Relaxed structures: In2Al3AsSb4

One point defect at a time was put into In2Al3AsSb4: Sb-on-Al antisite (site 1 of 3); Sb-on-Al antisite (site 2 of 3); Sb vacancy (site 2 of 4). The perfect cell has 30 atoms. Its lattice was held, and the atoms relaxed.

In2Al3AsSb4 (Cm), relaxed in PBE (Quantum ESPRESSO):
{"group": "Cm", "cell": {"a": 7.697, "b": 4.444, "c": 18.382, "beta": 98.02}, "sites": [["Al", "2a", 0.0001, 0, 0], ["Al", "2a", 0.1012, 0.5, 0.8037], ["Al", "2a", 0.2969, 0.5, 0.3904], ["As", "2a", 0.4519, 0, 0.3554], ["In", "2a", 0.1996, 0, 0.5992], ["In", "2a", 0.4028, 0, 0.2085], ["Sb", "2a", 0.0489, 0, 0.147], ["Sb", "2a", 0.1507, 0.5, 0.9518], ["Sb", "2a", 0.2519, 0, 0.7559], ["Sb", "2a", 0.3459, 0.5, 0.5382]]}

A neutral Sb-on-Al antisite (site 1 of 3) in In2Al3AsSb4 (Cm), 30-atom cell, spin-polarized, relaxed in PBE (Quantum ESPRESSO):
30
Lattice="-6.6661 3.8487 0 6.6661 3.8487 0 -2.222 -1.2829 -18.2019" pbc="T T T"
Al -4.444 2.563 -18.168
Al -0.003 2.567 -18.168
Sb -4.448 2.565 -15.507
Sb -0.003 2.563 -15.507
Sb 4.438 2.563 -15.299
In -2.226 1.333 -14.349
In 2.175 1.256 -14.346
In 0.042 5.103 -14.349
As -2.217 1.3 -11.691
As 2.219 1.281 -11.685
As 0.017 5.127 -11.691
Al 0.004 0.002 -11.089
Al -2.214 3.854 -11.068
Al 2.231 3.853 -11.068
Sb -0.008 -0.005 -8.426
Sb -2.229 3.85 -8.395
Sb 2.22 3.843 -8.395
In -4.46 2.568 -7.332
In -0.006 2.551 -7.332
In 4.451 2.57 -7.321
Sb -4.453 2.575 -4.482
Sb 0.004 2.554 -4.482
Sb 4.462 2.576 -4.479
Al -2.237 1.296 -3.641
Al 2.245 1.296 -3.64
Al 0.004 5.112 -3.641
Sb -2.435 1.401 -0.973
Sb 2.432 1.404 -0.97
Sb -0.004 4.888 -0.973
Sb 0 0 -0.015

A neutral Sb-on-Al antisite (site 2 of 3) in In2Al3AsSb4 (Cm), 30-atom cell, spin-polarized, relaxed in PBE (Quantum ESPRESSO):
30
Lattice="-6.6661 3.8487 0 6.6661 3.8487 0 -2.222 -1.2829 -18.2019" pbc="T T T"
Al -0.037 2.545 -18.137
Al -4.454 2.596 -18.143
Al -2.201 6.391 -18.143
Sb -4.444 2.581 -15.489
Sb -0.001 2.565 -15.483
Sb -2.209 6.407 -15.489
In -2.225 1.281 -14.412
In 2.227 1.291 -14.392
In 0.009 5.132 -14.392
As -2.228 1.279 -11.75
As 2.218 1.285 -11.725
As 0 5.127 -11.725
Al -0.01 0.003 -11.124
Al -2.224 3.839 -11.124
Al 2.23 3.854 -11.119
Sb -0.01 0.007 -8.442
Sb -2.221 3.836 -8.442
Sb 2.249 3.864 -8.443
In -4.458 2.58 -7.359
In 0.027 2.582 -7.385
In -2.217 6.395 -7.359
Sb 0.217 2.691 -4.555
Sb -4.658 2.692 -4.527
Sb -2.22 6.166 -4.527
Sb -2.217 1.286 -3.598
Al 2.216 1.291 -3.531
Al 0.004 5.122 -3.531
Sb 2.212 1.28 -0.847
Sb -0.007 5.124 -0.847
Sb -2.233 1.277 -0.642

A neutral Sb vacancy (site 2 of 4) in In2Al3AsSb4 (Cm), 30-atom cell, relaxed in PBE (Quantum ESPRESSO):
29
Lattice="-6.6661 3.8487 0 6.6661 3.8487 0 -2.222 -1.2829 -18.2019" pbc="T T T"
Sb -4.438 2.557 -15.606
Sb -0.005 2.575 -15.606
Sb 4.453 2.571 -15.559
In -2.221 1.302 -14.397
In 2.203 1.272 -14.417
In 0.017 5.123 -14.397
As -2.227 1.322 -11.68
As 2.183 1.261 -11.69
As 0.032 5.108 -11.68
Al -0.077 -0.044 -10.966
Al 2.29 3.804 -10.968
Al -2.226 3.93 -10.968
Sb -0.375 -0.217 -8.206
Sb 2.603 3.626 -8.213
Sb -2.225 4.29 -8.213
In -4.44 2.563 -7.564
In -0.001 2.571 -7.564
In 4.461 2.576 -5.638
Sb -4.44 2.568 -4.666
Sb 0.004 2.568 -4.666
Al -2.221 1.239 -3.811
Al 2.264 1.307 -3.807
Al -0.037 5.155 -3.811
Sb -2.22 1.242 -1.062
Sb 2.244 1.295 -1.06
Sb -0.034 5.154 -1.062
Al 0.005 0.003 -0.095
Al -2.225 3.836 -0.128
Al 2.21 3.853 -0.128
